Monoclinic AsInP2 from first principles

This crystal was built from BiInP2 (Cm; itself made from GeP by substitution) by replacing Bi by As.

How was it computed?
The geometry is from PBEsol (VASP, 450 eV cutoff) under symmetry constraints. Values from the machine-learned potential PET-OMat-S follow a separate relaxation.

Computing times, on virtual CPUs of a shared server
Method | k-points | One run
PBEsol (VASP) | 7×7×3 | 2.8 min on 4 CPUs
PET-OMat-S | n/a | under 1 s on 1 CPU
One run is the wall time to compute the 12-atom cell from scratch, at fixed geometry with those k-points, plus any analysis of its bands, orbitals and charges, which differs between methods.

The density of states is a broadened average over interpolated bands, and can be 20% or more from the value at the Fermi level itself. The formation energy's elemental references include orthorhombic P.

Where are the atoms?
The crystal is monoclinic (Cm). Its primitive cell in extended XYZ format, in Å:
12
Lattice="0 -3.8453 0 -7.1329 1.9226 -0.712 1.5276 0 -9.0399" pbc="T T T"
P 0.874 0 -7.819
P -6.71 -1.923 -2.312
P -4.397 0 -7.722
P -1.496 -1.923 -1.912
P -1.473 -1.923 -5.085
P -3.467 0 -4.477
In -5.478 0 -1.163
In -2.815 -1.923 -7.268
In -5.204 -1.923 -4.383
As -0.432 -1.923 -8.61
As -3.016 0 -2.192
As -0.018 0 -5.57

What is known of its stability?
At 0 K, PET-OMat-S finds no imaginary vibration in a supercell of 24 atoms. In PBEsol it is unstable against its elements.

What does the calculation predict?
Property | PBEsol | PET-OMat-S
Formation energy (eV/atom) | 0.075 | 0.086
Volume per atom (Å³) | 21.01 | 22.59
Bulk modulus (GPa) | n/a | 37
Density of states within 0.4 eV of E_F (states/eV per atom) | 0.12 | n/a

It has no band gap in PBEsol.